Relaxed structures: CdZn3S3Se

Films of CdZn3S3Se with (010) faces were cut to different thicknesses. Each has the bulk's composition, and bare surfaces. Indices refer to the conventional cell of the ordered crystal (Cm). The in-plane lattice was held at the bulk's, and all atoms relaxed.

CdZn3S3Se (Cm), relaxed in HSE06:
{"group": "Cm", "cell": {"a": 14.695, "b": 3.954, "c": 6.876, "beta": 117.81}, "sites": [["Cd", "2a", 0.2485, 0, 0.9147], ["S", "2a", 0.0535, 0, 0.722], ["S", "2a", 0.3143, 0, 0.6337], ["S", "2a", 0.3191, 0.5, 0.1672], ["Se", "2a", 0.0641, 0.5, 0.2285], ["Zn", "2a", 0.2555, 0.5, 0.4212], ["Zn", "2a", 0.4956, 0, 0.8214], ["Zn", "2a", 0.4995, 0.5, 0.3412]]}

CdZn3S3Se (Cm), relaxed in PBEsol:
{"group": "Cm", "cell": {"a": 14.534, "b": 3.902, "c": 6.79, "beta": 117.76}, "sites": [["Cd", "2a", 0.248, 0, 0.9139], ["S", "2a", 0.0531, 0, 0.7219], ["S", "2a", 0.3144, 0, 0.6332], ["S", "2a", 0.3197, 0.5, 0.1685], ["Se", "2a", 0.0644, 0.5, 0.2285], ["Zn", "2a", 0.2554, 0.5, 0.4213], ["Zn", "2a", 0.4954, 0, 0.8213], ["Zn", "2a", 0.4996, 0.5, 0.3414]]}

CdZn3S3Se (Cm), relaxed in r2SCAN:
{"group": "Cm", "cell": {"a": 14.635, "b": 3.928, "c": 6.839, "beta": 117.75}, "sites": [["Cd", "2a", 0.248, 0, 0.914], ["S", "2a", 0.0528, 0, 0.7215], ["S", "2a", 0.3145, 0, 0.633], ["S", "2a", 0.3199, 0.5, 0.1692], ["Se", "2a", 0.0644, 0.5, 0.2286], ["Zn", "2a", 0.2555, 0.5, 0.4211], ["Zn", "2a", 0.4953, 0, 0.8213], ["Zn", "2a", 0.4997, 0.5, 0.3414]]}

The (010) surface of CdZn3S3Se (Cm), 3.9 Å film, relaxed in HSE06:
16
Lattice="12.9975 0.0009 0 -0.0109 6.8765 0 0 0 14.951" pbc="T T F"
S 5.662 1.129 6.255
S 8.803 5.844 6.306
S 2.199 5.648 6.394
Se 12.081 1.137 6.482
Zn 6.652 6.101 6.98
Cd 3.369 0.827 7.09
Zn 9.803 0.818 7.161
Zn 0.127 6.004 7.251
Zn 6.632 2.566 7.7
Zn 3.299 4.256 7.79
Cd 9.863 4.266 7.861
Zn 0.159 2.662 7.971
Se 5.576 4.575 8.469
S 8.704 2.211 8.557
S 2.31 2.405 8.645
S 12.156 4.568 8.696

The (010) surface of CdZn3S3Se (Cm), 3.9 Å film, relaxed in PBEsol:
16
Lattice="12.8617 0 0 -0.0112 6.7901 0 0 0 14.951" pbc="T T F"
S 5.603 1.107 6.248
S 8.706 5.786 6.287
S 2.175 5.586 6.382
Se 11.954 1.11 6.479
Zn 6.582 6.015 6.994
Cd 3.337 0.828 7.121
Zn 9.698 0.813 7.181
Zn 0.132 5.915 7.265
Zn 6.568 2.52 7.686
Zn 3.262 4.208 7.77
Cd 9.762 4.223 7.83
Zn 0.156 2.62 7.957
Se 5.517 4.505 8.472
S 8.612 2.191 8.569
S 2.281 2.391 8.664
S 12.028 4.502 8.703

The (010) surface of CdZn3S3Se (Cm), 3.9 Å film, relaxed in r2SCAN:
16
Lattice="12.9516 -0.0014 0 -0.012 6.8394 0 0 0 14.951" pbc="T T F"
S 5.648 1.123 6.246
S 8.769 5.821 6.291
S 2.182 5.611 6.391
Se 12.035 1.126 6.507
Zn 6.631 6.069 6.973
Cd 3.36 0.824 7.104
Zn 9.764 0.81 7.174
Zn 0.131 5.967 7.265
Zn 6.612 2.547 7.686
Zn 3.282 4.23 7.777
Cd 9.83 4.243 7.847
Zn 0.161 2.65 7.978
Se 5.554 4.547 8.444
S 8.664 2.191 8.56
S 2.299 2.403 8.66
S 12.118 4.542 8.705

The (010) surface of CdZn3S3Se (Cm), 5.9 Å film, relaxed in HSE06:
24
Lattice="12.9975 0.0009 0 -0.0109 6.8765 0 0 0 16.902" pbc="T T F"
Se 12.14 1.235 6.34
S 8.832 5.706 6.302
S 5.774 1.291 6.406
S 2.301 5.539 6.413
Cd 3.396 0.836 6.749
Zn 9.86 0.769 6.849
Zn 6.689 6.15 6.842
Zn 0.145 6.02 6.881
S 8.84 2.132 8.451
Zn 6.419 2.238 8.451
Zn 12.894 2.301 8.451
S 2.287 2.354 8.451
Zn 3.009 4.61 8.451
Se 5.594 4.639 8.451
Cd 9.592 4.573 8.451
S 12.175 4.592 8.451
Zn 0.145 6.02 10.021
Zn 9.86 0.769 10.053
Zn 6.689 6.15 10.06
Cd 3.396 0.836 10.153
S 5.774 1.291 10.496
S 2.301 5.539 10.489
Se 12.14 1.235 10.562
S 8.832 5.706 10.6

The (010) surface of CdZn3S3Se (Cm), 5.9 Å film, relaxed in PBEsol:
24
Lattice="12.8617 0 0 -0.0112 6.7901 0 0 0 16.902" pbc="T T F"
S 8.733 5.631 6.306
Se 12.011 1.222 6.354
S 5.721 1.292 6.413
S 2.274 5.45 6.421
Cd 3.372 0.806 6.802
Zn 9.76 0.745 6.9
Zn 0.151 5.955 6.931
Zn 6.622 6.089 6.892
S 8.738 2.122 8.451
Zn 6.354 2.197 8.451
S 2.251 2.339 8.451
Zn 12.757 2.255 8.451
Cd 9.491 4.541 8.451
S 12.043 4.516 8.451
Zn 2.977 4.565 8.451
Se 5.523 4.569 8.451
Zn 9.76 0.745 10.002
Zn 0.151 5.955 9.971
Zn 6.622 6.089 10.01
Cd 3.372 0.806 10.1
Se 12.011 1.222 10.548
S 5.721 1.292 10.489
S 2.274 5.45 10.481
S 8.733 5.631 10.596

The (010) surface of CdZn3S3Se (Cm), 5.9 Å film, relaxed in r2SCAN:
24
Lattice="12.9516 -0.0014 0 -0.012 6.8394 0 0 0 16.902" pbc="T T F"
S 8.791 5.679 6.298
Se 12.094 1.219 6.353
S 5.765 1.294 6.412
S 2.285 5.496 6.419
Cd 3.389 0.825 6.769
Zn 9.828 0.752 6.875
Zn 0.149 5.99 6.909
Zn 6.669 6.129 6.87
S 8.804 2.118 8.451
Zn 6.4 2.224 8.451
Zn 12.848 2.28 8.451
S 2.268 2.353 8.451
Zn 2.996 4.589 8.451
Se 5.569 4.613 8.451
Cd 9.554 4.557 8.451
S 12.131 4.555 8.451
Zn 9.828 0.752 10.027
Zn 0.149 5.99 9.992
Zn 6.669 6.129 10.032
Cd 3.389 0.825 10.133
Se 12.094 1.219 10.549
S 5.765 1.294 10.49
S 2.285 5.496 10.483
S 8.791 5.679 10.604

The (010) surface of CdZn3S3Se (Cm), 7.8 Å film, relaxed in HSE06:
32
Lattice="12.9975 0.0009 0 -0.0109 6.8765 0 0 0 18.8529" pbc="T T F"
S 8.859 5.769 6.229
S 5.787 1.242 6.339
Se 12.146 1.215 6.354
S 2.291 5.564 6.394
Cd 3.434 0.814 6.84
Zn 9.878 0.787 6.945
Zn 6.722 6.132 6.86
Zn 0.175 6.045 7.019
Zn 6.466 2.239 8.31
Zn 3.085 4.569 8.323
Cd 9.648 4.572 8.275
Zn 12.933 2.345 8.369
Se 5.619 4.601 8.401
S 8.848 2.168 8.488
S 2.305 2.357 8.46
S 12.198 4.6 8.537
S 5.705 1.161 10.316
S 2.343 5.606 10.365
S 8.799 5.796 10.393
Zn 9.589 1.132 10.53
Se 12.123 1.163 10.452
Zn 12.959 5.678 10.543
Zn 6.429 5.782 10.484
Cd 3.154 1.134 10.578
Zn 6.679 2.607 11.834
Zn 3.373 4.225 11.908
Zn 0.228 2.693 11.993
Cd 9.928 4.253 12.013
S 8.795 2.127 12.459
Se 5.642 4.653 12.498
S 12.28 4.681 12.514
S 2.365 2.33 12.624

The (010) surface of CdZn3S3Se (Cm), 7.8 Å film, relaxed in PBEsol:
32
Lattice="12.8617 0 0 -0.0112 6.7901 0 0 0 18.8529" pbc="T T F"
S 8.762 5.693 6.241
S 5.734 1.239 6.362
Se 12.017 1.202 6.387
S 2.265 5.483 6.417
Cd 3.413 0.787 6.914
Zn 6.658 6.066 6.911
Zn 9.777 0.759 7.002
Zn 0.183 5.98 7.077
Zn 6.4 2.199 8.33
Zn 3.052 4.525 8.341
Cd 9.545 4.53 8.287
Zn 12.792 2.304 8.394
Se 5.552 4.534 8.41
S 8.75 2.146 8.503
S 2.269 2.342 8.477
S 12.068 4.533 8.552
S 5.643 1.138 10.301
Se 11.989 1.139 10.443
S 2.313 5.541 10.35
S 8.695 5.737 10.376
Zn 9.488 1.13 10.512
Zn 12.825 5.594 10.523
Zn 6.355 5.699 10.458
Cd 3.12 1.135 10.566
Zn 6.619 2.585 11.776
Zn 0.233 2.671 11.942
Zn 3.341 4.154 11.851
Cd 9.838 4.182 11.939
S 8.701 2.088 12.436
Se 5.58 4.597 12.466
S 12.159 4.634 12.491
S 2.336 2.298 12.612

The (010) surface of CdZn3S3Se (Cm), 7.8 Å film, relaxed in r2SCAN:
32
Lattice="12.9516 -0.0014 0 -0.012 6.8394 0 0 0 18.8529" pbc="T T F"
S 8.82 5.745 6.223
S 5.777 1.242 6.347
Se 12.1 1.202 6.387
S 2.273 5.522 6.409
Cd 3.431 0.801 6.874
Zn 6.703 6.108 6.88
Zn 9.843 0.77 6.974
Zn 0.18 6.016 7.055
Zn 6.446 2.222 8.315
Zn 3.073 4.548 8.331
Cd 9.612 4.553 8.27
Zn 12.885 2.327 8.392
Se 5.594 4.573 8.393
S 8.813 2.152 8.494
S 2.287 2.354 8.472
S 12.156 4.569 8.551
S 5.686 1.15 10.302
S 2.331 5.572 10.359
S 8.756 5.773 10.381
Zn 9.555 1.128 10.522
Se 12.076 1.153 10.46
Zn 12.916 5.641 10.538
Zn 6.403 5.747 10.461
Cd 3.142 1.134 10.583
Zn 6.661 2.595 11.797
Zn 3.361 4.19 11.879
Zn 0.233 2.689 11.973
Cd 9.901 4.22 11.979
S 8.755 2.102 12.444
Se 5.618 4.623 12.465
S 12.247 4.661 12.506
S 2.35 2.326 12.63

The (010) surface of CdZn3S3Se (Cm), 9.8 Å film, relaxed in HSE06:
40
Lattice="12.9975 0.0009 0 -0.0109 6.8765 0 0 0 20.8039" pbc="T T F"
S 8.871 5.737 6.236
Se 12.148 1.216 6.308
S 5.831 1.26 6.393
S 2.32 5.57 6.402
Cd 3.466 0.823 6.775
Zn 9.885 0.771 6.902
Zn 6.744 6.131 6.866
Zn 0.187 6.052 6.957
Zn 12.938 2.331 8.339
Cd 9.657 4.57 8.315
Zn 6.477 2.235 8.4
S 8.86 2.163 8.449
S 2.307 2.388 8.356
Zn 3.09 4.603 8.371
Se 5.621 4.598 8.395
S 12.21 4.585 8.456
Zn 9.648 1.108 10.402
Se 12.148 1.145 10.402
Cd 3.158 1.176 10.402
S 5.721 1.183 10.402
S 2.357 5.623 10.402
Zn 12.983 5.663 10.402
Zn 6.438 5.803 10.402
S 8.802 5.787 10.402
S 12.21 4.585 12.348
Zn 6.477 2.235 12.404
S 8.86 2.163 12.355
S 2.307 2.388 12.448
Zn 3.09 4.603 12.433
Se 5.621 4.598 12.409
Zn 12.938 2.331 12.465
Cd 9.657 4.57 12.489
Zn 0.187 6.052 13.847
Zn 9.885 0.771 13.902
Zn 6.744 6.131 13.938
Cd 3.466 0.823 14.029
S 5.831 1.26 14.411
S 2.32 5.57 14.402
Se 12.148 1.216 14.496
S 8.871 5.737 14.568

The (010) surface of CdZn3S3Se (Cm), 9.8 Å film, relaxed in PBEsol:
40
Lattice="12.8617 0 0 -0.0112 6.7901 0 0 0 20.8039" pbc="T T F"
Se 12.016 1.202 6.35
S 8.774 5.659 6.264
S 5.781 1.258 6.43
S 2.293 5.485 6.439
Cd 3.447 0.792 6.862
Zn 6.681 6.065 6.936
Zn 9.783 0.743 6.975
Zn 0.194 5.989 7.03
Cd 9.558 4.526 8.34
Zn 6.412 2.199 8.43
Zn 12.799 2.292 8.367
S 2.272 2.37 8.38
Se 5.555 4.532 8.422
Zn 3.059 4.555 8.399
S 8.763 2.142 8.478
S 12.082 4.517 8.485
Zn 9.548 1.099 10.402
Se 12.016 1.126 10.402
Cd 3.121 1.165 10.402
S 5.658 1.169 10.402
S 2.328 5.549 10.402
Zn 12.847 5.588 10.402
Zn 6.364 5.733 10.402
S 8.698 5.722 10.402
S 8.763 2.142 12.326
S 12.082 4.517 12.319
Zn 6.412 2.199 12.373
Zn 12.799 2.292 12.437
S 2.272 2.37 12.424
Se 5.555 4.532 12.381
Zn 3.059 4.555 12.405
Cd 9.558 4.526 12.464
Zn 9.783 0.743 13.829
Zn 0.194 5.989 13.774
Cd 3.447 0.792 13.942
Zn 6.681 6.065 13.868
S 5.781 1.258 14.374
S 2.293 5.485 14.365
Se 12.016 1.202 14.454
S 8.774 5.659 14.54

The (010) surface of CdZn3S3Se (Cm), 9.8 Å film, relaxed in r2SCAN:
40
Lattice="12.9516 -0.0014 0 -0.012 6.8394 0 0 0 20.8039" pbc="T T F"
S 8.83 5.708 6.242
Se 12.098 1.202 6.337
S 5.824 1.26 6.413
S 2.303 5.529 6.422
Cd 3.464 0.809 6.81
Zn 9.849 0.752 6.938
Zn 6.726 6.106 6.903
Zn 0.191 6.025 6.996
Cd 9.623 4.548 8.322
Zn 6.458 2.221 8.415
Zn 12.89 2.314 8.354
S 2.288 2.386 8.364
Zn 3.079 4.582 8.383
Se 5.596 4.571 8.406
S 8.825 2.145 8.463
S 12.17 4.553 8.472
Zn 9.618 1.101 10.402
Se 12.102 1.133 10.402
Cd 3.146 1.173 10.402
S 5.704 1.179 10.402
S 2.345 5.585 10.402
Zn 12.94 5.628 10.402
Zn 6.411 5.774 10.402
S 8.759 5.762 10.402
S 8.825 2.145 12.341
S 12.17 4.553 12.332
Zn 6.458 2.221 12.388
Zn 12.89 2.314 12.45
S 2.288 2.386 12.44
Zn 3.079 4.582 12.421
Se 5.596 4.571 12.398
Cd 9.623 4.548 12.482
Zn 0.191 6.025 13.808
Zn 9.849 0.752 13.866
Zn 6.726 6.106 13.901
Cd 3.464 0.809 13.994
S 5.824 1.26 14.391
S 2.303 5.529 14.382
Se 12.098 1.202 14.467
S 8.83 5.708 14.562
